Relaxed structures: CsC2N2I3

In CsC2N2I3, one N atom in 8 was replaced by O, Si or P. All runs used one cell of 32 atoms, in which the atoms and the lattice relaxed.

CsC2N2I3 (Pmmn), relaxed in r2SCAN:
{"group": "Pmmn", "origin": 2, "cell": {"a": 6.95, "b": 16.377, "c": 4.622}, "sites": [["C", "4e", 0.25, 0.0413, 0.2675], ["Cs", "2a", 0.25, 0.25, 0.8291], ["I", "2b", 0.25, 0.75, 0.76], ["I", "4e", 0.25, 0.573, 0.0879], ["N", "4e", 0.25, 0.1071, 0.3607]]}

CsC2N2I3 (Pmmn), relaxed in PBEsol:
{"group": "Pmmn", "origin": 2, "cell": {"a": 6.924, "b": 16.056, "c": 4.566}, "sites": [["C", "4e", 0.25, 0.0423, 0.2644], ["Cs", "2a", 0.25, 0.25, 0.8341], ["I", "2b", 0.25, 0.75, 0.7581], ["I", "4e", 0.25, 0.575, 0.0834], ["N", "4e", 0.25, 0.1101, 0.3571]]}

CsC2N2I3 (Pmmn), relaxed in r2SCAN+D4:
{"group": "Pmmn", "origin": 2, "cell": {"a": 6.795, "b": 16.33, "c": 4.55}, "sites": [["C", "4e", 0.25, 0.0396, 0.2736], ["Cs", "2a", 0.25, 0.25, 0.8335], ["I", "2b", 0.25, 0.75, 0.7438], ["I", "4e", 0.25, 0.574, 0.0844], ["N", "4e", 0.25, 0.1052, 0.3721]]}

O substituting for N in CsC2N2I3 (Pmmn), 1 in 8, spin-polarized, relaxed in r2SCAN:
32
Lattice="-6.8194 -0.0219 -4.7471 6.8194 -0.0219 -4.7471 0 -16.4439 -0.0727" pbc="T T T"
Cs 0 -16.267 -8.782
I 0 -8.336 -8.539
C 0 -3.118 -6.898
N 0 -14.065 -6.514
O 0 -2.191 -6.245
C 0 -12.998 -6.059
I -3.339 -16.464 -5.905
I 3.339 -16.464 -5.905
Cs -3.252 -8.21 -5.638
Cs 3.252 -8.21 -5.638
I 0 -5.749 -5.258
I 0 -11.163 -5.149
I -3.395 -13.55 -4.345
I 3.395 -13.55 -4.345
I -3.333 -2.984 -4.325
I 3.333 -2.984 -4.325
Cs 0 -16.432 -3.812
C -3.426 -11.698 -3.48
C 3.426 -11.698 -3.48
C -3.351 -4.858 -3.527
C 3.351 -4.858 -3.527
I 0 -8.376 -3.43
N -3.381 -5.939 -3.109
N 3.381 -5.939 -3.109
N -3.434 -10.631 -3.026
N 3.434 -10.631 -3.026
N 0 -14.092 -1.756
N 0 -2.285 -1.511
C 0 -13.01 -1.336
C 0 -3.405 -1.205
I 0 -11.117 -0.496
I 0 -5.328 -0.531

O substituting for N in CsC2N2I3 (Pmmn), 1 in 8, spin-polarized, relaxed in PBEsol:
32
Lattice="-6.8175 -0.0195 -4.6652 6.8175 -0.0195 -4.6652 0 -16.0528 -0.0652" pbc="T T T"
Cs 0 -15.935 -8.599
I 0 -8.108 -8.388
C 0 -3.304 -6.655
N 0 -13.805 -6.315
O 0 -2.271 -6.146
C 0 -12.722 -5.877
I -3.362 -16.054 -5.81
I 3.362 -16.054 -5.81
Cs -3.25 -8.008 -5.504
Cs 3.25 -8.008 -5.504
I 0 -5.538 -5.229
I 0 -10.858 -4.988
I -3.411 -13.237 -4.298
I 3.411 -13.237 -4.298
I -3.358 -2.848 -4.269
I 3.358 -2.848 -4.269
Cs 0 -16.051 -3.811
C -3.44 -11.367 -3.452
C 3.44 -11.367 -3.452
C -3.357 -4.734 -3.47
C 3.357 -4.734 -3.47
I 0 -8.125 -3.384
N -3.371 -5.827 -3.062
N 3.371 -5.827 -3.062
N -3.448 -10.283 -3.016
N 3.448 -10.283 -3.016
N 0 -13.843 -1.689
N 0 -2.161 -1.499
C 0 -12.739 -1.304
C 0 -3.284 -1.176
I 0 -10.828 -0.502
I 0 -5.212 -0.477

O substituting for N in CsC2N2I3 (Pmmn), 1 in 8, spin-polarized, relaxed in r2SCAN+D4:
32
Lattice="-6.6613 -0.0225 -4.6687 6.6613 -0.0225 -4.6687 0 -16.3872 -0.0739" pbc="T T T"
Cs 0 -16.209 -8.676
I 0 -8.311 -8.301
C 0 -3.146 -6.815
N 0 -13.963 -6.496
O 0 -2.188 -6.206
C 0 -12.907 -6.017
I -3.26 -16.413 -5.902
I 3.26 -16.413 -5.902
Cs -3.193 -8.194 -5.509
Cs 3.193 -8.194 -5.509
I 0 -11.097 -5.066
I 0 -5.708 -5.121
I -3.311 -13.526 -4.296
I 3.311 -13.526 -4.296
I -3.253 -2.961 -4.267
I 3.253 -2.961 -4.267
Cs 0 -16.377 -3.788
C -3.343 -11.701 -3.381
C 3.343 -11.701 -3.381
C -3.275 -4.814 -3.427
C 3.275 -4.814 -3.427
I 0 -8.339 -3.308
N -3.309 -5.886 -2.989
N 3.309 -5.886 -2.989
N -3.352 -10.647 -2.896
N 3.352 -10.647 -2.896
N 0 -13.997 -1.8
N 0 -2.319 -1.563
C 0 -12.926 -1.352
C 0 -3.433 -1.235
I 0 -11.059 -0.461
I 0 -5.337 -0.517

Si substituting for N in CsC2N2I3 (Pmmn), 1 in 8, spin-polarized, relaxed in PBEsol:
32
Lattice="-6.7604 0.0917 -4.7044 6.7604 0.0917 -4.7044 0 -16.1411 0.3181" pbc="T T T"
Cs 0 -15.396 -8.614
I 0 -7.834 -8.165
Si 0 -2.203 -6.979
N 0 -13.861 -5.976
C 0 -3.456 -5.834
I -3.295 0.003 -5.786
I 3.295 0.003 -5.786
C 0 -12.765 -5.568
Cs -3.294 -7.942 -5.359
Cs 3.294 -7.942 -5.359
I 0 -5.153 -4.793
I 0 -10.867 -4.714
I -3.427 -2.778 -4.168
I 3.427 -2.778 -4.168
I -3.373 -13.271 -4.033
I 3.373 -13.271 -4.033
Cs 0 -0.089 -3.832
C -3.435 -4.627 -3.285
C 3.435 -4.627 -3.285
C -3.439 -11.376 -3.245
C 3.439 -11.376 -3.245
I 0 -8.141 -3.221
N -3.466 -10.279 -2.844
N 3.466 -10.279 -2.844
N -3.423 -5.703 -2.828
N 3.423 -5.703 -2.828
N 0 -13.682 -1.704
N 0 -2.213 -1.503
C 0 -12.621 -1.211
C 0 -3.321 -1.131
I 0 -10.786 -0.268
I 0 -5.215 -0.343

P substituting for N in CsC2N2I3 (Pmmn), 1 in 8, relaxed in r2SCAN:
32
Lattice="-6.8756 0.055 -4.7331 6.8756 0.055 -4.7331 0 -16.4883 0.1889" pbc="T T T"
Cs 0 -15.9 -8.719
I 0 -8.113 -8.264
P 0 -2.365 -6.867
N 0 -14.127 -6.157
C 0 -3.661 -6.015
C 0 -13.036 -5.758
I -3.367 0.029 -5.845
I 3.367 0.029 -5.845
Cs -3.369 -8.156 -5.465
Cs 3.369 -8.156 -5.465
I 0 -5.378 -4.997
I 0 -11.149 -4.914
I -3.413 -2.909 -4.255
I 3.413 -2.909 -4.255
I -3.432 -13.529 -4.148
I 3.432 -13.529 -4.148
Cs 0 -0.012 -3.819
I 0 -8.363 -3.357
C -3.447 -4.746 -3.376
C 3.447 -4.746 -3.376
C -3.477 -11.655 -3.325
C 3.477 -11.655 -3.325
N -3.493 -10.576 -2.9
N 3.493 -10.576 -2.9
N -3.469 -5.807 -2.907
N 3.469 -5.807 -2.907
N 0 -13.964 -1.74
N 0 -2.305 -1.524
C 0 -12.914 -1.243
C 0 -3.409 -1.165
I 0 -5.306 -0.413
I 0 -11.083 -0.306

P substituting for N in CsC2N2I3 (Pmmn), 1 in 8, relaxed in r2SCAN+D4:
32
Lattice="-6.6915 0.0432 -4.6769 6.6915 0.0432 -4.6769 0 -16.3986 0.1464" pbc="T T T"
Cs 0 -15.853 -8.688
I 0 -8.097 -8.088
P 0 -2.393 -6.845
N 0 -13.969 -6.251
C 0 -3.677 -5.974
I -3.258 0.019 -5.886
I 3.258 0.019 -5.886
C 0 -12.893 -5.814
Cs -3.282 -8.126 -5.391
Cs 3.282 -8.126 -5.391
I 0 -11.045 -4.894
I 0 -5.373 -4.923
I -3.321 -13.49 -4.151
I 3.321 -13.49 -4.151
I -3.316 -2.883 -4.242
I 3.316 -2.883 -4.242
Cs 0 0.003 -3.797
C -3.361 -4.693 -3.314
C 3.361 -4.693 -3.314
C -3.368 -11.659 -3.245
C 3.368 -11.659 -3.245
I 0 -8.318 -3.243
N -3.388 -10.603 -2.766
N 3.388 -10.603 -2.766
N -3.388 -5.741 -2.816
N 3.388 -5.741 -2.816
N 0 -13.852 -1.796
N 0 -2.352 -1.625
C 0 -12.82 -1.265
C 0 -3.444 -1.233
I 0 -5.313 -0.419
I 0 -11.02 -0.278
